Magnetic moments of CaCo2Ga3Al6 (P6/mmm)

The starting structure is that of SrNi2Al9 (P6/mmm), with Ni replaced by Co, Sr replaced by Ca, and the Al on one of its sites replaced by Ga.

Method
VASP relaxed the atoms and the lattice in PBE, with PBE PAW potentials (Al, Ca_pv, Co, Ga_d), a 520 eV cutoff, Gaussian smearing of 0.1 eV and 4×4×7 k-points along the computed cell's own vectors. The spins are collinear and spin–orbit coupling is left out, so no moment has an orbital part. An atom's moment is the part within a sphere round it, so the atoms' moments needn't add up to the cell's.

Computing times, on virtual CPUs of a shared server
Method | k-points | Work | Runs | Total CPU time
PBE (VASP) | 4×4×7 | 1 cell of 12 atoms, relaxed | 7 | 2.5 h
A total includes any relaxation, mostly from another method's geometry, and further runs for band edges, spin states, other properties or references, whose cells and meshes can differ.

The PBE formation energy is against the pure elements, each relaxed by the same method, and has no fitted corrections. In a test on known compounds, such values lay typically 0.05 eV per atom from measured enthalpies, and over 0.18 in one case of ten. It doesn't show whether the crystal is stable against other compounds.

Structure
The crystal is hexagonal, P6/mmm (No. 191), with a = 7.952 Å, c = 3.801 Å. These and the sites are of the conventional cell, and the computed one has 12 atoms.

Element | Site | Position | Spin moment in PBE (μB)
Al | 6m | 0.2110, 0.4220, 1/2 | 0.00
Ca | 1a | 0, 0, 0 | 0.00
Co | 2c | 1/3, 2/3, 0 | 0.00
Ga | 3f | 0, 1/2, 0 | 0.00

Results
Net spin moment of the 12-atom cell: PBE gives 0.00 μB
Formation energy: PBE gives −0.342 eV/atom
Volume: PBE gives 17.35 Å³ per atom

In PBE the state given has no atom with a moment of 0.1 μB or more, and no gap or one of under 0.1 eV. Its spins started with sizes of 2.5 μB on Co. The crystal was first relaxed from a start with parallel spins, and two other patterns of signs were then tried at that geometry. Both ended with much the same moments as the first. An order that wasn't tried may lie lower. The relaxation kept the symmetry of the atoms and their starting spins. Any distortions of under 0.02 Å were then averaged out.